Relaxed structures: La2ZnVO6

One point defect at a time was put into La2ZnVO6: La vacancy; V-on-La antisite. The perfect cell has 30 atoms. Its lattice was held, and the atoms relaxed.

A neutral La vacancy in La2ZnVO6 (R-3), 30-atom cell, spin-polarized, relaxed in r2SCAN:
29
Lattice="2.8034 -4.8557 0 2.8034 4.8557 0 0 0 13.2586" pbc="T T T"
Zn 0 0 0.41
O 3.249 -3.048 0.976
O 1.343 -1.29 0.976
O 3.818 -0.518 0.976
La 2.803 1.619 1.289
V 2.803 -1.619 2.356
O 1.622 -2.591 3.25
O 4.236 -2.155 3.25
O 2.552 -0.11 3.25
Zn 2.803 1.619 4.373
La 2.803 -1.619 5.511
O 4.074 0.482 5.63
O 1.184 1.087 5.63
O 3.152 3.287 5.63
V 0 0 6.469
O 2.448 -3.335 7.684
O 4.468 -1.068 7.684
O 1.495 -0.453 7.684
La 2.803 1.619 7.82
Zn 2.803 -1.619 8.852
La 0 0 9.892
O 3.184 0.111 9.92
O 1.308 2.043 9.92
O 3.918 2.702 9.92
V 2.803 1.619 11.155
O 1.652 0.576 12.051
O 4.282 1.143 12.051
O 2.476 3.137 12.051
La 2.803 -1.619 12.268

A neutral La vacancy in La2ZnVO6 (R-3), 30-atom cell, spin-polarized, relaxed in PBEsol:
29
Lattice="2.786 -4.8255 0 2.786 4.8255 0 0 0 13.179" pbc="T T T"
Zn 0 0 0.379
O 3.241 -3.024 0.96
O 1.333 -1.295 0.96
O 3.784 -0.507 0.96
La 2.786 1.609 1.293
V 2.786 -1.609 2.331
O 1.612 -2.585 3.229
O 4.219 -2.137 3.229
O 2.527 -0.103 3.229
Zn 2.786 1.609 4.353
La 2.786 -1.609 5.468
O 4.034 0.465 5.602
O 1.171 1.1 5.602
O 3.153 3.261 5.602
V 0 0 6.446
O 2.42 -3.317 7.648
O 4.449 -1.071 7.648
O 1.489 -0.437 7.648
La 2.786 1.609 7.77
Zn 2.786 -1.609 8.8
La 0 0 9.84
O 3.175 0.114 9.859
O 1.297 2.018 9.859
O 3.885 2.693 9.859
V 2.786 1.609 11.088
O 1.636 0.558 11.98
O 4.271 1.138 11.98
O 2.451 3.13 11.98
La 2.786 -1.609 12.189

A neutral V-on-La antisite in La2ZnVO6 (R-3), 30-atom cell, spin-polarized, relaxed in r2SCAN:
30
Lattice="2.8034 -4.8557 0 2.8034 4.8557 0 0 0 13.2586" pbc="T T T"
Zn 0 0 0.245
O 3.283 -3.063 1.034
O 1.313 -1.312 1.034
O 3.814 -0.481 1.034
La 2.803 1.619 1.139
V 2.803 -1.619 2.211
O 1.942 -3.055 3.291
O 4.478 -1.646 3.291
O 1.99 -0.155 3.291
V 0 0 3.993
Zn 2.803 1.619 4.314
La 2.803 -1.619 5.4
O 4.103 0.395 5.431
O 1.095 1.105 5.431
O 3.213 3.355 5.431
V 0 0 6.669
O 2.409 -3.302 7.631
O 4.459 -1.119 7.631
O 1.543 -0.435 7.631
La 2.803 1.619 7.849
Zn 2.803 -1.619 8.851
O 3.206 0.081 9.92
O 1.27 2.039 9.92
O 3.934 2.736 9.92
La 0 0 10.087
V 2.803 1.619 11.086
O 1.629 0.517 12.086
O 4.345 1.152 12.086
O 2.437 3.187 12.086
La 2.803 -1.619 12.228

A neutral V-on-La antisite in La2ZnVO6 (R-3), 30-atom cell, spin-polarized, relaxed in PBEsol:
30
Lattice="2.786 -4.8255 0 2.786 4.8255 0 0 0 13.179" pbc="T T T"
Zn 0 0 0.287
O 3.275 -3.023 0.999
O 1.316 -1.325 0.999
O 3.766 -0.477 0.999
La 2.786 1.609 1.08
V 2.786 -1.609 2.226
O 1.998 -3.052 3.274
O 4.43 -1.57 3.274
O 1.93 -0.204 3.274
V 0 0 3.994
Zn 2.786 1.609 4.288
La 2.786 -1.609 5.422
O 4.073 0.389 5.372
O 1.086 1.103 5.372
O 3.198 3.333 5.372
V 0 0 6.613
O 2.38 -3.278 7.597
O 4.435 -1.126 7.597
O 1.544 -0.422 7.597
La 2.786 1.609 7.814
Zn 2.786 -1.609 8.79
O 3.192 0.088 9.866
O 1.266 2.017 9.866
O 3.9 2.72 9.866
La 0 0 10.03
V 2.786 1.609 11.016
O 1.623 0.52 12.019
O 4.311 1.145 12.019
O 2.425 3.16 12.019
La 2.786 -1.609 12.156

A neutral V-on-La antisite in La2ZnVO6 (R-3), 30-atom cell, spin-polarized, relaxed in HSE06:
30
Lattice="2.7993 -4.8486 0 2.7993 4.8486 0 0 0 13.2484" pbc="T T T"
Zn 0 0 0.244
O 3.289 -3.05 1.036
O 1.313 -1.323 1.036
O 3.796 -0.475 1.036
La 2.799 1.616 1.136
V 2.799 -1.616 2.203
O 1.945 -3.049 3.279
O 4.467 -1.639 3.279
O 1.986 -0.16 3.279
V 0 0 3.97
Zn 2.799 1.616 4.326
La 2.799 -1.616 5.394
O 4.11 0.373 5.411
O 1.068 1.103 5.411
O 3.22 3.373 5.411
V 0 0 6.682
O 2.387 -3.3 7.621
O 4.463 -1.132 7.621
O 1.548 -0.417 7.621
La 2.799 1.616 7.867
Zn 2.799 -1.616 8.846
O 3.215 0.09 9.919
O 1.27 2.02 9.919
O 3.914 2.739 9.919
La 0 0 10.097
V 2.799 1.616 11.079
O 1.639 0.509 12.076
O 4.339 1.165 12.076
O 2.42 3.175 12.076
La 2.799 -1.616 12.229
